Relaxed structures: Pb5CdS6

In Pb5CdS6, every Pb atom was replaced by Mg or Sn. Each began in the structure of Pb5CdS6, and the atoms and the lattice relaxed within its symmetry.

Mg5CdS6 (C2/m), relaxed in HSE06:
{"group": "C2/m", "cell": {"a": 6.425, "b": 11.125, "c": 6.423, "beta": 109.53}, "sites": [["Cd", "2d", 0, 0.5, 0.5], ["Mg", "2a", 0, 0, 0], ["Mg", "4g", 0, 0.3349, 0], ["Mg", "4h", 0, 0.1675, 0.5], ["S", "4i", 0.2439, 0, 0.7562], ["S", "8j", 0.2447, 0.1705, 0.2466]]}

Mg5CdS6 (C2/m), relaxed in PBEsol:
{"group": "C2/m", "cell": {"a": 6.401, "b": 11.084, "c": 6.4, "beta": 109.52}, "sites": [["Cd", "2d", 0, 0.5, 0.5], ["Mg", "2a", 0, 0, 0], ["Mg", "4g", 0, 0.3352, 0], ["Mg", "4h", 0, 0.1675, 0.5], ["S", "4i", 0.2444, 0, 0.755], ["S", "8j", 0.2453, 0.17, 0.2467]]}

Mg5CdS6 (C2/m), relaxed in r2SCAN:
{"group": "C2/m", "cell": {"a": 6.435, "b": 11.142, "c": 6.433, "beta": 109.52}, "sites": [["Cd", "2d", 0, 0.5, 0.5], ["Mg", "2a", 0, 0, 0], ["Mg", "4g", 0, 0.3349, 0], ["Mg", "4h", 0, 0.1674, 0.5], ["S", "4i", 0.244, 0, 0.7561], ["S", "8j", 0.2448, 0.1704, 0.2466]]}

Sn5CdS6 (C2/m), held on the lattice of Pb5CdS6, relaxed in HSE06:
{"group": "C2/m", "cell": {"a": 7.24, "b": 12.44, "c": 7.242, "beta": 109.6}, "sites": [["Cd", "2d", 0, 0.5, 0.5], ["S", "4i", 0.2312, 0.5, 0.2229], ["S", "8j", 0.2273, 0.3443, 0.7248], ["Sn", "2a", 0, 0, 0], ["Sn", "4g", 0, 0.3476, 0], ["Sn", "4h", 0, 0.1841, 0.5]]}

Sn5CdS6 (C2/m), held on the lattice of Pb5CdS6, relaxed in PBEsol:
{"group": "C2/m", "cell": {"a": 7.146, "b": 12.307, "c": 7.155, "beta": 109.57}, "sites": [["Cd", "2d", 0, 0.5, 0.5], ["S", "4i", 0.2365, 0.5, 0.2381], ["S", "8j", 0.2338, 0.3422, 0.7328], ["Sn", "2a", 0, 0, 0], ["Sn", "4g", 0, 0.342, 0], ["Sn", "4h", 0, 0.1747, 0.5]]}

Sn5CdS6 (C2/m), held on the lattice of Pb5CdS6, relaxed in r2SCAN:
{"group": "C2/m", "cell": {"a": 7.243, "b": 12.448, "c": 7.242, "beta": 109.57}, "sites": [["Cd", "2d", 0, 0.5, 0.5], ["S", "4i", 0.2307, 0.5, 0.2241], ["S", "8j", 0.2275, 0.3443, 0.725], ["Sn", "2a", 0, 0, 0], ["Sn", "4g", 0, 0.3472, 0], ["Sn", "4h", 0, 0.1836, 0.5]]}
